Relaxed structures: Ba2PtCuSb2

Superlattices of Ba2PtCuSb2 and Ba2PtCuBi2 were built with (0001) interfaces. Each has n planes of Sb and then n of Bi, and n was varied. Each stands free: its atoms and lattice relaxed, so the two kinds of layer share one in-plane lattice. The two pure crystals are given unstrained, in the same structure.

Ba2PtCuBiSb (P-6m2), 1 + 1 superlattice, relaxed in PBEsol (VASP):
{"group": "P-6m2", "cell": {"a": 4.574, "c": 9.708}, "sites": [["Ba", "2i", "2/3", "1/3", 0.2402], ["Bi", "1d", "1/3", "2/3", 0.5], ["Cu", "1b", 0, 0, 0.5], ["Pt", "1c", "1/3", "2/3", 0], ["Sb", "1a", 0, 0, 0]]}

Ba2PtCuBiSb (P3m1), 2 + 2 superlattice, relaxed in PBEsol (VASP):
{"group": "P3m1", "cell": {"a": 4.594, "c": 19.31}, "sites": [["Ba", "1a", 0, 0, 0.1181], ["Ba", "1a", 0, 0, 0.3795], ["Ba", "1a", 0, 0, 0.627], ["Ba", "1a", 0, 0, 0.8769], ["Bi", "1b", "1/3", "2/3", 0.5054], ["Bi", "1c", "2/3", "1/3", 0.2491], ["Cu", "1b", "1/3", "2/3", 0.2487], ["Cu", "1b", "1/3", "2/3", 0.7505], ["Pt", "1c", "2/3", "1/3", 0.4974], ["Pt", "1c", "2/3", "1/3", 0.9986], ["Sb", "1b", "1/3", "2/3", 0.9977], ["Sb", "1c", "2/3", "1/3", 0.7511]]}

Ba2PtCuBi2 (P-6m2), relaxed in PBEsol (VASP):
{"group": "P-6m2", "cell": {"a": 4.662, "c": 9.627}, "sites": [["Ba", "2g", 0, 0, 0.2449], ["Bi", "1d", "1/3", "2/3", 0.5], ["Bi", "1e", "2/3", "1/3", 0], ["Cu", "1f", "2/3", "1/3", 0.5], ["Pt", "1c", "1/3", "2/3", 0]]}
